Relaxed structures from a DFT study of interstitial Co in In2O3 (Ia-3)

They can include metastable forms and reference structures, such as a clean host or a free molecule. Learned potentials proposed many of the starting structures, and made any amorphous part.

A periodic cell (CoIn32O48, charge +3), relaxed in r2SCAN:
81
Lattice="0 0 -10.1568 0 10.1568 0 10.1568 0 0" pbc="T T T"
O 3.64 1.355 -9.2
O 6.498 3.782 -9.226
O 1.446 6.408 -9.185
O 8.52 8.748 -9.004
O 4.045 8.745 -8.867
O 6.385 1.034 -8.761
O 9.187 1.429 -8.824
O 0.978 3.662 -8.815
O 3.772 4.153 -8.757
O 6.254 6.723 -8.76
O 1.299 9.211 -8.753
O 8.76 6.24 -8.508
In 5.038 2.555 -7.974
In 0.2 7.627 -7.906
In 2.874 0.025 -7.646
In 7.91 0.181 -7.607
In 7.345 4.88 -7.642
In 2.224 5.034 -7.603
Co 7.626 7.611 -7.625
In 0.06 2.505 -7.275
In 4.898 7.592 -7.341
O 6.49 8.985 -6.734
O 1.325 0.906 -6.492
O 8.87 4.026 -6.489
O 3.801 6.006 -6.496
O 9.001 8.499 -6.49
O 4.12 1.399 -6.434
O 6.066 3.634 -6.424
O 1.054 6.472 -6.382
O 6.746 6.477 -6.254
O 3.65 8.809 -6.064
O 8.756 1.28 -6.022
O 1.458 3.705 -6.049
In 2.543 2.168 -5.067
In 7.649 2.855 -5.05
In 0.039 5.04 -5.056
In 5.086 5.017 -5.09
In 5.038 10.143 -5.087
In 2.574 7.26 -5.035
In 0.004 10.147 -5.035
In 7.61 7.894 -4.895
O 6.494 1.307 -4.168
O 3.663 3.718 -4.125
O 1.416 8.799 -4.117
O 8.763 6.367 -4.042
O 4.173 6.476 -3.77
O 6.023 8.738 -3.797
O 3.736 0.952 -3.663
O 0.969 1.414 -3.734
O 9.201 3.623 -3.72
O 6.435 4.102 -3.679
O 1.374 6.033 -3.638
O 8.827 9.17 -3.647
In 5.068 2.526 -2.907
In 0.044 7.587 -2.871
In 7.276 0.042 -2.57
In 2.187 0.01 -2.54
In 7.976 5.021 -2.522
In 2.91 5.052 -2.55
In 0.027 2.534 -2.184
In 5.054 7.63 -2.221
O 3.723 9.183 -1.455
O 8.817 0.96 -1.414
O 6.051 1.439 -1.371
O 4.128 3.648 -1.358
O 1.362 4.108 -1.43
O 6.428 6.049 -1.443
O 9.232 6.479 -1.294
O 0.924 8.741 -1.322
O 1.43 1.341 -0.965
O 3.681 6.419 -0.975
O 6.492 8.851 -1.05
O 8.759 3.755 -0.924
In 7.646 7.327 -0.196
In 5.094 5.071 -0.057
In 2.524 7.958 -0.057
In 0.004 0.038 0
In 5.059 0.02 -0.036
In 7.606 2.206 -0.042
In 2.553 2.89 -0.025
In 0.061 5.074 -0.007

A periodic cell (CoIn32O48, charge +3, atomic moments summing to 2 μB), relaxed in r2SCAN:
81
Lattice="0 0 -10.1568 0 10.1568 0 10.1568 0 0" pbc="T T T"
O 3.641 1.359 -9.195
O 6.479 3.754 -9.222
O 1.409 6.428 -9.172
O 8.61 8.788 -9.055
O 4.058 8.74 -8.86
O 9.194 1.464 -8.83
O 0.962 3.68 -8.813
O 6.161 6.59 -8.797
O 1.33 9.237 -8.762
O 6.39 1.011 -8.745
O 3.749 4.153 -8.743
O 8.703 6.312 -8.402
In 5.03 2.549 -7.971
In 0.214 7.693 -7.884
In 2.882 0.032 -7.637
In 7.956 0.206 -7.609
In 7.278 4.87 -7.625
In 2.195 5.044 -7.597
Co 7.618 7.616 -7.617
In 0.048 2.528 -7.263
In 4.864 7.54 -7.35
O 6.532 8.92 -6.831
O 1.328 0.923 -6.491
O 8.844 4.065 -6.489
O 3.747 5.996 -6.473
O 4.116 1.396 -6.422
O 6.041 3.612 -6.404
O 1.02 6.493 -6.373
O 9.073 8.643 -6.436
O 6.625 6.445 -6.179
O 3.669 8.805 -6.062
O 8.756 1.322 -6.012
O 1.436 3.717 -6.039
In 2.528 2.18 -5.059
In 5.086 5.038 -5.076
In 4.999 0.002 -5.047
In 7.637 2.867 -5.041
In 0.029 5.045 -5.043
In 2.559 7.264 -5.024
In 10.155 10.146 -5.038
In 7.621 7.892 -4.891
O 6.48 1.31 -4.167
O 3.657 3.726 -4.121
O 1.42 8.805 -4.104
O 8.757 6.374 -4.033
O 4.157 6.488 -3.758
O 6.023 8.745 -3.813
O 0.955 1.418 -3.73
O 9.19 3.634 -3.71
O 6.428 4.102 -3.663
O 3.715 0.969 -3.641
O 1.36 6.039 -3.626
O 8.821 9.168 -3.621
In 5.06 2.538 -2.896
In 0.037 7.593 -2.854
In 7.27 0.05 -2.571
In 2.169 0.018 -2.529
In 7.964 5.026 -2.506
In 2.908 5.058 -2.548
In 0.018 2.538 -2.181
In 5.041 7.639 -2.223
O 6.414 6.064 -1.456
O 3.718 9.194 -1.452
O 8.806 0.973 -1.415
O 6.044 1.442 -1.367
O 1.362 4.107 -1.436
O 4.123 3.658 -1.347
O 9.211 6.488 -1.264
O 0.92 8.745 -1.319
O 1.42 1.35 -0.956
O 3.658 6.427 -0.972
O 6.477 8.859 -1.044
O 8.755 3.766 -0.91
In 7.613 7.341 -0.186
In 2.518 7.969 -0.053
In 5.048 0.031 -0.035
In 10.148 0.038 -0.002
In 7.598 2.209 -0.036
In 2.549 2.895 -0.018
In 0.078 5.074 -0.029
In 5.079 5.087 -0.039

A periodic cell (CoIn32O48, charge +3, atomic moments summing to 3.9 μB), relaxed in r2SCAN:
81
Lattice="0 0 -10.1568 0 10.1568 0 10.1568 0 0" pbc="T T T"
In 5.077 10.15 -10.142
O 3.511 1.34 -9.174
O 6.495 3.746 -9.184
O 8.704 8.734 -9.151
O 1.411 6.444 -9.15
Co 1.167 1.215 -9.036
O 9.32 1.338 -8.859
O 1.038 3.313 -8.847
O 3.747 4.138 -8.756
O 6.058 6.521 -8.811
O 4.056 8.73 -8.783
O 1.298 9.496 -8.84
O 6.441 0.994 -8.74
O 8.836 5.972 -8.745
In 5.083 2.568 -7.942
In 10.091 7.545 -7.913
In 2.246 5.077 -7.586
In 7.25 5.089 -7.607
In 7.953 10.147 -7.599
In 3.019 10.092 -7.468
In 5.108 7.602 -7.253
In 10.049 2.636 -7.118
O 1.336 0.989 -6.6
O 8.784 4.167 -6.46
O 3.758 6.051 -6.498
O 6.424 9.197 -6.504
O 4.133 1.436 -6.406
O 6.044 3.664 -6.414
O 0.988 6.498 -6.421
O 9.208 8.751 -6.423
O 1.419 3.756 -6.058
O 8.715 1.352 -6.047
O 6.52 6.429 -6.043
O 3.708 8.788 -5.982
In 5.112 0.006 -5.054
In 10.154 0.007 -5.064
In 2.558 2.226 -5.074
In 7.592 2.908 -5.052
In 0.003 5.105 -5.057
In 5.101 5.1 -5.066
In 2.556 7.261 -5.065
In 7.617 7.964 -5.07
O 6.506 1.351 -4.112
O 3.658 3.755 -4.123
O 8.729 6.425 -4.115
O 1.427 8.823 -4.135
O 3.743 0.983 -3.658
O 0.999 1.422 -3.704
O 9.202 3.66 -3.74
O 1.352 6.045 -3.658
O 4.126 6.523 -3.736
O 6.048 8.727 -3.735
O 6.432 4.124 -3.65
O 8.822 9.202 -3.63
In 5.1 2.553 -2.918
In -0.001 7.588 -2.942
In 2.915 5.12 -2.574
In 2.233 10.127 -2.577
In 7.206 10.155 -2.571
In 7.969 5.087 -2.546
In 10.153 2.57 -2.21
In 5.09 7.624 -2.195
O 8.745 1.02 -1.497
O 4.21 3.738 -1.404
O 1.384 4.103 -1.418
O 6.432 6.057 -1.443
O 1 8.683 -1.382
O 3.735 9.205 -1.402
O 5.996 1.425 -1.329
O 9.218 6.514 -1.34
O 8.763 3.736 -0.953
O 3.657 6.429 -0.962
O 6.527 8.826 -0.942
O 1.352 1.322 -0.834
In 9.803 9.85 -0.341
In 2.731 3.005 -0.147
In 7.575 2.232 -0.035
In 0.02 5.069 -0.02
In 5.116 5.128 -0.001
In 7.6 7.209 -0.016
In 2.561 7.953 -0.017

A periodic cell (CoIn32O48, charge +1, atomic moments summing to 2 μB), relaxed in r2SCAN:
81
Lattice="0 0 -10.1568 0 10.1568 0 10.1568 0 0" pbc="T T T"
O 3.593 1.325 -9.202
O 6.497 3.736 -9.197
O 1.42 6.424 -9.182
O 8.674 8.766 -9.176
Co 1.183 1.183 -8.979
O 9.237 1.39 -8.832
O 0.961 3.593 -8.838
O 6.043 6.494 -8.821
O 4.12 8.717 -8.806
O 1.331 9.236 -8.773
O 6.426 0.98 -8.743
O 3.741 4.116 -8.75
O 8.818 6.024 -8.739
In 5.07 2.541 -7.967
In 10.148 7.606 -7.956
In 7.96 0.007 -7.613
In 2.195 5.069 -7.622
In 7.259 5.078 -7.624
In 2.97 10.075 -7.539
In 5.098 7.594 -7.267
In 10.075 2.624 -7.193
O 1.325 0.961 -6.569
O 8.78 4.152 -6.469
O 3.734 6.034 -6.515
O 6.422 9.19 -6.512
O 4.117 1.412 -6.422
O 6.036 3.648 -6.428
O 0.967 6.496 -6.427
O 9.189 8.74 -6.431
O 6.504 6.413 -6.051
O 8.717 1.356 -6.043
O 1.413 3.74 -6.045
O 3.693 8.78 -6.011
In 10.152 0 -5.086
In 2.541 2.195 -5.093
In 7.595 2.895 -5.065
In 5.076 5.075 -5.087
In 10.154 5.089 -5.07
In 2.539 7.258 -5.085
In 7.615 7.958 -5.09
In 5.093 10.152 -5.074
O 6.494 1.341 -4.12
O 3.648 3.733 -4.127
O 8.719 6.415 -4.12
O 1.424 8.817 -4.139
O 3.737 0.965 -3.666
O 0.981 1.418 -3.738
O 9.191 3.651 -3.741
O 6.415 4.112 -3.659
O 1.342 6.042 -3.669
O 4.113 6.503 -3.749
O 6.043 8.718 -3.747
O 8.812 9.188 -3.653
In 5.079 2.538 -2.905
In 10.15 7.591 -2.936
In 2.896 5.097 -2.568
In 2.207 10.147 -2.557
In 7.227 10.149 -2.572
In 7.96 5.073 -2.546
In 0.008 2.549 -2.204
In 5.073 7.615 -2.204
O 8.766 0.987 -1.489
O 4.152 3.692 -1.383
O 1.357 4.119 -1.446
O 6.416 6.043 -1.444
O 9.191 6.51 -1.35
O 0.987 8.674 -1.397
O 3.732 9.188 -1.422
O 6.024 1.423 -1.345
O 8.742 3.732 -0.974
O 3.652 6.421 -0.972
O 6.51 8.812 -0.973
O 1.39 1.331 -0.926
In 9.919 9.918 -0.244
In 2.624 2.97 -0.087
In 7.606 2.207 -0.015
In 0.002 5.077 -0.011
In 5.09 5.092 -0.009
In 7.592 7.226 -0.013
In 2.55 7.958 0.001
In 5.078 10.152 -0.005

A periodic cell (CoIn32O48, charge +2, atomic moments summing to 2.9 μB), relaxed in r2SCAN:
81
Lattice="0 0 -10.1568 0 10.1568 0 10.1568 0 0" pbc="T T T"
In 0.034 5.074 -10.145
O 3.65 1.349 -9.205
O 6.489 3.743 -9.228
O 1.46 6.412 -9.188
O 8.652 8.787 -9.1
O 6.404 0.998 -8.751
O 9.192 1.447 -8.824
O 0.98 3.658 -8.812
O 6.155 6.588 -8.795
O 4.082 8.734 -8.85
O 1.34 9.217 -8.765
O 3.761 4.139 -8.749
O 8.796 6.149 -8.631
In 5.047 2.543 -7.98
In 0.187 7.644 -7.941
In 7.305 4.895 -7.65
In 2.885 0.02 -7.642
In 7.949 0.164 -7.598
In 2.212 5.04 -7.606
Co 7.628 7.609 -7.625
In 0.05 2.52 -7.269
In 4.911 7.574 -7.309
O 6.458 9.068 -6.618
O 1.336 0.923 -6.5
O 8.85 4.064 -6.497
O 3.757 6.002 -6.484
O 9.1 8.63 -6.453
O 4.117 1.403 -6.437
O 6.061 3.614 -6.424
O 1.015 6.484 -6.399
O 6.603 6.429 -6.149
O 3.638 8.806 -6.061
O 8.765 1.318 -6.02
O 1.448 3.712 -6.043
In 2.545 2.169 -5.069
In 7.644 2.864 -5.054
In 0.031 5.048 -5.063
In 5.103 5.043 -5.086
In 0.007 10.132 -5.06
In 5.064 10.143 -5.104
In 2.559 7.256 -5.042
In 7.601 7.919 -4.914
O 6.501 1.315 -4.156
O 3.668 3.721 -4.127
O 8.754 6.382 -4.075
O 1.423 8.798 -4.112
O 4.156 6.483 -3.759
O 6.025 8.745 -3.763
O 3.74 0.947 -3.668
O 0.967 1.41 -3.737
O 9.206 3.632 -3.726
O 6.437 4.096 -3.67
O 1.366 6.029 -3.646
O 8.825 9.171 -3.634
In 5.07 2.525 -2.906
In 0.04 7.591 -2.879
In 7.274 0.034 -2.56
In 2.189 0.009 -2.542
In 7.979 5.027 -2.532
In 2.908 5.053 -2.549
In 0.027 2.537 -2.186
In 5.058 7.626 -2.213
O 6.428 6.046 -1.458
O 8.816 0.966 -1.422
O 6.047 1.429 -1.365
O 4.13 3.651 -1.355
O 1.357 4.115 -1.423
O 3.731 9.189 -1.446
O 9.23 6.472 -1.33
O 0.941 8.735 -1.333
O 1.429 1.341 -0.964
O 3.675 6.42 -0.979
O 6.5 8.835 -1.017
O 8.753 3.746 -0.936
In 7.653 7.297 -0.179
In 5.066 0.013 -0.029
In 10.15 0.019 -0.006
In 7.609 2.198 -0.038
In 2.553 2.893 -0.023
In 5.09 5.085 -0.032
In 2.537 7.963 -0.05

A periodic cell (CoIn32O48, charge +4, atomic moments summing to 1 μB), relaxed in r2SCAN:
81
Lattice="0 0 -10.1568 0 10.1568 0 10.1568 0 0" pbc="T T T"
O 3.633 1.359 -9.197
O 6.502 3.802 -9.229
O 1.443 6.404 -9.183
O 8.44 8.733 -8.958
O 4.025 8.752 -8.88
O 6.371 1.055 -8.767
O 9.185 1.424 -8.828
O 0.977 3.662 -8.818
O 3.777 4.159 -8.762
O 6.295 6.794 -8.748
O 1.277 9.214 -8.748
O 8.752 6.277 -8.436
In 5.026 2.563 -7.971
In 0.243 7.622 -7.884
In 2.867 0.036 -7.648
In 7.887 0.223 -7.611
In 7.368 4.836 -7.638
In 2.23 5.024 -7.601
Co 7.628 7.609 -7.624
In 4.855 7.596 -7.365
In 0.07 2.497 -7.278
O 6.503 8.941 -6.81
O 1.319 0.901 -6.488
O 8.883 4.005 -6.481
O 3.822 6.003 -6.501
O 8.96 8.426 -6.501
O 4.12 1.399 -6.432
O 6.068 3.637 -6.42
O 1.074 6.465 -6.369
O 6.818 6.486 -6.292
O 1.464 3.702 -6.052
O 3.655 8.813 -6.066
O 8.751 1.258 -6.019
In 2.542 2.169 -5.065
In 5.068 4.994 -5.083
In 5.012 10.151 -5.067
In 0.011 0.009 -5.01
In 7.65 2.848 -5.04
In 0.051 5.028 -5.044
In 2.582 7.263 -5.025
In 7.614 7.87 -4.852
O 6.489 1.302 -4.174
O 3.655 3.714 -4.12
O 1.416 8.802 -4.117
O 8.77 6.354 -4.021
O 4.179 6.472 -3.775
O 6.021 8.734 -3.819
O 3.732 0.958 -3.655
O 0.975 1.422 -3.729
O 9.198 3.616 -3.718
O 6.433 4.102 -3.678
O 8.831 9.167 -3.65
O 1.377 6.037 -3.632
In 5.067 2.526 -2.906
In 0.055 7.585 -2.864
In 7.28 0.053 -2.579
In 2.909 5.05 -2.551
In 2.188 0.011 -2.54
In 7.973 5.01 -2.514
In 0.029 2.536 -2.186
In 5.044 7.633 -2.228
O 3.72 9.181 -1.461
O 8.82 0.96 -1.413
O 6.054 1.446 -1.374
O 4.122 3.64 -1.362
O 1.365 4.104 -1.437
O 6.423 6.051 -1.44
O 9.234 6.485 -1.274
O 0.919 8.746 -1.317
O 6.484 8.865 -1.071
O 1.44 1.347 -0.972
O 3.682 6.417 -0.976
O 8.763 3.76 -0.918
In 7.641 7.349 -0.24
In 7.604 2.212 -0.051
In 5.086 5.051 -0.082
In 2.516 7.955 -0.068
In 5.046 0.033 -0.048
In 0.028 0.066 -0.009
In 2.554 2.891 -0.027
In 0.084 5.067 -0.025

A periodic cell (CoIn32O48, charge +4, atomic moments summing to 2.9 μB), relaxed in r2SCAN:
81
Lattice="0 0 -10.1568 0 10.1568 0 10.1568 0 0" pbc="T T T"
O 6.484 3.733 -9.253
O 3.636 1.348 -9.204
O 1.423 6.418 -9.163
O 8.354 8.707 -8.924
O 4.016 8.755 -8.891
O 9.197 1.405 -8.819
O 0.967 3.666 -8.822
O 3.758 4.135 -8.751
O 6.125 6.559 -8.838
O 1.269 9.219 -8.75
O 6.383 1.015 -8.745
O 8.734 6.298 -8.429
In 5.028 2.543 -7.978
In 0.25 7.651 -7.831
In 7.336 4.816 -7.692
In 2.871 0.038 -7.648
In 7.918 0.245 -7.556
In 2.226 5.022 -7.601
Co 7.627 7.609 -7.624
In 4.848 7.566 -7.416
In 0.068 2.518 -7.272
O 6.52 8.92 -6.821
O 1.339 0.925 -6.498
O 8.87 4.046 -6.503
O 3.829 5.998 -6.498
O 4.129 1.395 -6.427
O 6.057 3.655 -6.43
O 1.082 6.462 -6.357
O 9.129 8.659 -6.411
O 6.902 6.511 -6.324
O 3.675 8.8 -6.085
O 8.769 1.328 -5.996
O 1.46 3.712 -6.046
In 2.538 2.167 -5.067
In 5.047 4.975 -5.074
In 5.009 10.148 -5.06
In 7.641 2.871 -5.045
In 0.049 5.035 -5.042
In 2.589 7.267 -5.019
In 0.027 10.146 -5.037
In 7.687 7.935 -4.86
O 6.492 1.301 -4.173
O 3.644 3.706 -4.109
O 1.442 8.8 -4.1
O 8.772 6.371 -4.031
O 4.175 6.465 -3.784
O 6.043 8.726 -3.836
O 3.736 0.958 -3.655
O 0.971 1.416 -3.737
O 9.196 3.632 -3.72
O 6.427 4.095 -3.686
O 1.371 6.04 -3.622
O 8.856 9.185 -3.595
In 5.066 2.522 -2.894
In 0.061 7.59 -2.847
In 7.285 0.052 -2.569
In 2.193 0.013 -2.546
In 2.904 5.048 -2.546
In 7.969 5.012 -2.523
In 0.03 2.54 -2.197
In 5.037 7.629 -2.246
O 6.399 6.034 -1.497
O 3.727 9.178 -1.47
O 8.827 0.967 -1.405
O 6.057 1.429 -1.371
O 4.125 3.645 -1.354
O 1.36 4.104 -1.437
O 9.212 6.494 -1.257
O 0.924 8.752 -1.308
O 6.483 8.847 -1.061
O 1.453 1.356 -0.984
O 3.657 6.419 -0.994
O 8.76 3.761 -0.919
In 7.568 7.284 -0.231
In 5.069 5.073 -0.055
In 2.51 7.95 -0.072
In 5.049 0.025 -0.05
In 0.051 0.085 -0.018
In 7.612 2.191 -0.046
In 2.558 2.893 -0.025
In 0.087 5.071 -0.032

A periodic cell (CoIn32O48, charge +2, atomic moments summing to 2.9 μB), relaxed in r2SCAN:
81
Lattice="0 0 -10.1568 0 10.1568 0 10.1568 0 0" pbc="T T T"
In 7.616 2.18 -10.115
In 5.134 5.085 -10.122
In 7.647 7.274 -10.148
In 2.572 7.988 -10.141
In 0.026 10.135 -10.12
In 5.114 10.153 -10.14
O 3.679 1.341 -9.191
O 6.53 3.74 -9.175
O 1.453 6.41 -9.22
O 8.747 8.816 -9.179
O 9.222 1.428 -8.802
O 1.015 3.662 -8.806
O 6.077 6.521 -8.804
O 4.145 8.729 -8.806
O 6.446 0.965 -8.715
O 3.764 4.109 -8.729
O 8.847 6.035 -8.719
O 1.373 9.189 -8.725
In 5.114 2.54 -7.975
In 0.018 7.643 -8.007
In 7.99 0.004 -7.608
In 2.243 5.099 -7.633
In 7.25 5.093 -7.631
In 2.932 10.132 -7.635
In 0.026 2.531 -7.273
In 5.107 7.621 -7.263
O 1.391 0.975 -6.51
O 4.201 1.377 -6.457
O 8.787 4.089 -6.547
O 3.76 6.038 -6.476
O 1.026 6.563 -6.472
O 6.449 9.192 -6.506
O 6.039 3.659 -6.399
O 9.229 8.728 -6.411
O 8.779 1.353 -6.027
O 6.54 6.422 -6.023
O 3.682 8.815 -6.032
O 1.389 3.767 -5.929
In 9.92 5.356 -5.349
In 2.686 2.092 -5.188
In 0.037 0.009 -5.078
In 7.627 2.87 -5.087
In 5.102 5.087 -5.059
In 2.58 7.282 -5.07
In 7.624 8.02 -5.079
In 5.13 10.137 -5.074
O 6.527 1.348 -4.097
O 3.547 3.753 -4.071
O 8.71 6.48 -4.08
O 1.448 8.812 -4.083
Co 1.241 3.882 -3.841
O 3.774 0.968 -3.666
O 1.02 1.565 -3.739
O 9.351 3.729 -3.747
O 6.461 4.094 -3.651
O 1.347 5.937 -3.706
O 4.142 6.525 -3.707
O 6.077 8.739 -3.726
O 8.855 9.232 -3.646
In 5.1 2.532 -2.859
In 0.011 7.645 -2.859
In 2.241 0.015 -2.521
In 7.988 5.086 -2.52
In 7.277 10.152 -2.529
In 3.032 5.203 -2.411
In 5.137 7.652 -2.166
In 10.064 2.409 -2.063
O 1.357 4.087 -1.571
O 8.793 0.902 -1.357
O 6.454 6.045 -1.417
O 3.77 9.206 -1.419
O 6.064 1.43 -1.327
O 4.148 3.678 -1.324
O 9.231 6.49 -1.341
O 1.002 8.742 -1.335
O 8.745 3.715 -0.964
O 6.539 8.819 -0.952
O 1.436 1.335 -0.947
O 3.741 6.471 -0.894
In 2.58 2.873 -0.002
In 0.025 5.072 -0.003

A periodic cell (CoIn32O48, charge +2, atomic moments summing to 2.9 μB), relaxed in r2SCAN:
81
Lattice="0 0 -10.1568 0 10.1568 0 10.1568 0 0" pbc="T T T"
In 7.663 2.169 -10.146
In 2.498 2.859 -10.147
In 5.068 5.097 -10.149
In 5.094 10.087 -10.147
O 3.645 1.301 -9.21
O 6.515 3.727 -9.214
O 1.437 6.394 -9.205
O 8.723 8.789 -9.206
O 6.428 0.938 -8.751
O 9.197 1.385 -8.823
O 0.964 3.643 -8.825
O 3.733 4.09 -8.752
O 8.833 6.022 -8.76
O 6.065 6.485 -8.839
O 4.096 8.7 -8.838
O 1.327 9.162 -8.759
In 5.081 2.515 -8.116
In 0.001 7.592 -7.994
In 7.308 5.065 -7.667
In 2.854 10.117 -7.666
In 2.202 5.068 -7.632
In 7.959 10.116 -7.631
In 0.004 2.514 -7.316
In 5.082 7.594 -7.327
O 1.358 0.942 -6.523
O 8.807 4.086 -6.523
O 3.76 6.036 -6.507
O 6.402 9.15 -6.504
O 4.139 1.437 -6.434
O 6.027 3.596 -6.444
O 0.971 6.484 -6.447
O 9.191 8.7 -6.446
O 8.765 1.301 -6.061
O 1.401 3.725 -6.06
O 6.55 6.398 -6.1
O 3.611 8.789 -6.098
Co 5.091 2.519 -5.159
In 2.372 2.169 -5.052
In 7.797 2.857 -5.052
In 10.153 5.092 -5.108
In 2.512 7.247 -5.108
In 7.65 7.94 -5.108
In 0.01 10.091 -5.108
In 5.143 5.243 -5.046
In 5.017 9.943 -5.042
O 6.441 1.334 -4.209
O 3.725 3.69 -4.212
O 8.72 6.391 -4.123
O 1.439 8.793 -4.12
O 3.752 0.999 -3.697
O 0.924 1.368 -3.725
O 9.237 3.661 -3.724
O 6.407 4.023 -3.706
O 1.346 6.019 -3.679
O 4.089 6.511 -3.726
O 6.073 8.673 -3.724
O 8.816 9.164 -3.677
In 0.003 7.591 -2.894
In 5.079 2.511 -2.651
In 2.863 5.093 -2.533
In 7.974 5.055 -2.542
In 2.187 10.128 -2.54
In 7.299 10.09 -2.531
In 0.002 2.513 -2.176
In 5.079 7.592 -2.168
O 6.413 5.995 -1.456
O 3.747 9.187 -1.451
O 8.816 0.942 -1.444
O 1.345 4.084 -1.445
O 9.193 6.478 -1.364
O 0.966 8.706 -1.362
O 6.096 1.35 -1.324
O 4.065 3.676 -1.325
O 1.427 1.313 -0.976
O 8.735 3.714 -0.977
O 3.652 6.411 -0.976
O 6.509 8.772 -0.974
In 0.013 5.068 -0.022
In 7.639 7.242 -0.025
In 2.521 7.941 -0.024
In 10.148 10.117 -0.02

A periodic cell (CoIn32O48, charge +1, atomic moments summing to 2.1 μB), relaxed in r2SCAN:
81
Lattice="0 0 -10.1568 0 10.1568 0 10.1568 0 0" pbc="T T T"
In 5.082 0.003 -10.138
In 2.531 2.885 -10.124
In 5.068 5.08 -10.143
In 7.605 7.272 -10.129
In 2.541 7.965 -10.14
In 7.638 2.205 -10.023
O 3.66 1.34 -9.182
O 6.495 3.748 -9.159
O 1.419 6.419 -9.188
O 8.736 8.817 -9.201
O 9.211 1.4 -8.804
O 0.946 3.654 -8.819
O 6.036 6.505 -8.802
O 4.115 8.732 -8.805
O 6.415 0.966 -8.702
O 3.727 4.112 -8.719
O 8.81 6.042 -8.735
O 1.345 9.189 -8.73
In 5.055 2.544 -7.952
In 0.008 7.614 -7.966
In 2.183 5.083 -7.615
In 7.265 5.101 -7.608
In 2.892 10.14 -7.609
In 7.966 10.121 -7.615
In 0.02 2.524 -7.271
In 5.066 7.609 -7.259
O 1.348 0.955 -6.506
O 8.816 4.101 -6.522
O 3.73 6.034 -6.494
O 6.421 9.18 -6.488
O 4.128 1.412 -6.406
O 6.022 3.665 -6.418
O 0.96 6.492 -6.42
O 9.194 8.717 -6.422
O 8.736 1.317 -6.065
O 1.415 3.726 -6.043
O 6.495 6.405 -6.022
O 3.656 8.804 -6.035
In 7.595 2.861 -5.199
In 2.541 2.182 -5.101
In 5.063 5.068 -5.065
In 10.15 5.064 -5.087
In 2.534 7.258 -5.084
In 7.625 7.95 -5.094
In 0.007 10.142 -5.082
In 5.083 10.136 -5.068
O 3.625 3.734 -4.102
O 8.748 6.417 -4.127
O 1.43 8.801 -4.112
O 6.526 1.353 -4.048
O 3.73 0.939 -3.665
O 0.99 1.413 -3.749
O 9.129 3.62 -3.714
O 1.331 6.021 -3.656
O 4.105 6.49 -3.728
O 6.047 8.701 -3.734
O 8.832 9.157 -3.655
O 6.433 4.05 -3.619
In 4.948 2.514 -2.863
In 0.027 7.605 -2.884
In 7.944 5.196 -2.554
Co 7.61 2.526 -2.534
In 2.875 5.095 -2.523
In 7.289 10.022 -2.514
In 2.197 10.128 -2.543
In 0.121 2.553 -2.205
In 5.047 7.616 -2.183
O 8.796 1.012 -1.443
O 6.105 1.454 -1.355
O 1.341 4.127 -1.402
O 6.401 6.065 -1.414
O 3.745 9.203 -1.412
O 4.081 3.654 -1.319
O 9.182 6.521 -1.332
O 0.969 8.732 -1.339
O 1.447 1.332 -0.966
O 8.703 3.71 -1.019
O 3.644 6.423 -0.955
O 6.484 8.807 -0.94
In 10.147 5.087 0.001
In 0.012 10.153 -0.002
